Relaxed structures: K5H4Cl

In K5H4Cl, every Cl atom was replaced by F, Br or I. Each began in the structure of K5H4Cl, and the atoms and the lattice relaxed within its symmetry.

K5H4Cl (Immm), relaxed in PBEsol+D3 (SIESTA):
{"group": "Immm", "cell": {"a": 4.025, "b": 5.869, "c": 20.272}, "sites": [["Cl", "2d", 0, 0.5, 0], ["H", "4j", 0, 0.5, 0.2052], ["H", "4j", 0, 0.5, 0.3962], ["K", "2a", 0, 0, 0], ["K", "4i", 0, 0, 0.1982], ["K", "4i", 0, 0, 0.3868]]}

K5H4F (Immm), relaxed in r2SCAN (our DFT code):
{"group": "Immm", "cell": {"a": 3.937, "b": 5.562, "c": 19.727}, "sites": [["F", "2d", 0, 0.5, 0], ["H", "4j", 0, 0.5, 0.1976], ["H", "4j", 0, 0.5, 0.4019], ["K", "2a", 0, 0, 0], ["K", "4i", 0, 0, 0.2005], ["K", "4i", 0, 0, 0.4063]]}

K5H4F (Immm), relaxed in PBEsol+D3 (SIESTA):
{"group": "Immm", "cell": {"a": 3.879, "b": 5.482, "c": 19.463}, "sites": [["F", "2d", 0, 0.5, 0], ["H", "4j", 0, 0.5, 0.198], ["H", "4j", 0, 0.5, 0.4015], ["K", "2a", 0, 0, 0], ["K", "4i", 0, 0, 0.2005], ["K", "4i", 0, 0, 0.4055]]}

K5H4Br (Immm), relaxed in PBEsol (our DFT code):
{"group": "Immm", "cell": {"a": 4.081, "b": 6.054, "c": 20.657}, "sites": [["Br", "2d", 0, 0.5, 0], ["H", "4j", 0, 0.5, 0.2065], ["H", "4j", 0, 0.5, 0.3944], ["K", "2a", 0, 0, 0], ["K", "4i", 0, 0, 0.198], ["K", "4i", 0, 0, 0.3826]]}

K5H4Br (Immm), relaxed in PBEsol+D3 (SIESTA):
{"group": "Immm", "cell": {"a": 4.053, "b": 6.047, "c": 20.512}, "sites": [["Br", "2d", 0, 0.5, 0], ["H", "4j", 0, 0.5, 0.2075], ["H", "4j", 0, 0.5, 0.3947], ["K", "2a", 0, 0, 0], ["K", "4i", 0, 0, 0.1969], ["K", "4i", 0, 0, 0.3809]]}

K5H4I (Immm), unstable to distortion according to a learned potential, relaxed in PBEsol (our DFT code):
{"group": "Immm", "cell": {"a": 4.131, "b": 6.371, "c": 21.034}, "sites": [["H", "4j", 0, 0.5, 0.2098], ["H", "4j", 0, 0.5, 0.3922], ["I", "2d", 0, 0.5, 0], ["K", "2a", 0, 0, 0], ["K", "4i", 0, 0, 0.1958], ["K", "4i", 0, 0, 0.3742]]}

K5H4I (Immm), unstable to distortion according to a learned potential, relaxed in PBEsol+D3 (SIESTA):
{"group": "Immm", "cell": {"a": 4.111, "b": 6.35, "c": 20.788}, "sites": [["H", "4j", 0, 0.5, 0.211], ["H", "4j", 0, 0.5, 0.3932], ["I", "2d", 0, 0.5, 0], ["K", "2a", 0, 0, 0], ["K", "4i", 0, 0, 0.1943], ["K", "4i", 0, 0, 0.3728]]}

K5H4Br (Immm), held on the lattice of K5H4Cl, relaxed in r2SCAN (our DFT code):
{"group": "Immm", "cell": {"a": 4.09, "b": 5.934, "c": 20.572}, "sites": [["Br", "2d", 0, 0.5, 0], ["H", "4j", 0, 0.5, 0.2071], ["H", "4j", 0, 0.5, 0.3945], ["K", "2a", 0, 0, 0], ["K", "4i", 0, 0, 0.1979], ["K", "4i", 0, 0, 0.3819]]}

K5H4Br (Immm), held on the lattice of K5H4Cl, relaxed in PBEsol (our DFT code):
{"group": "Immm", "cell": {"a": 4.05, "b": 5.879, "c": 20.383}, "sites": [["Br", "2d", 0, 0.5, 0], ["H", "4j", 0, 0.5, 0.2071], ["H", "4j", 0, 0.5, 0.3945], ["K", "2a", 0, 0, 0], ["K", "4i", 0, 0, 0.1978], ["K", "4i", 0, 0, 0.3819]]}

K5H4Br (Immm), held on the lattice of K5H4Cl, relaxed in PBEsol+D3 (SIESTA):
{"group": "Immm", "cell": {"a": 4.025, "b": 5.869, "c": 20.271}, "sites": [["Br", "2d", 0, 0.5, 0], ["H", "4j", 0, 0.5, 0.2082], ["H", "4j", 0, 0.5, 0.3949], ["K", "2a", 0, 0, 0], ["K", "4i", 0, 0, 0.1967], ["K", "4i", 0, 0, 0.3802]]}
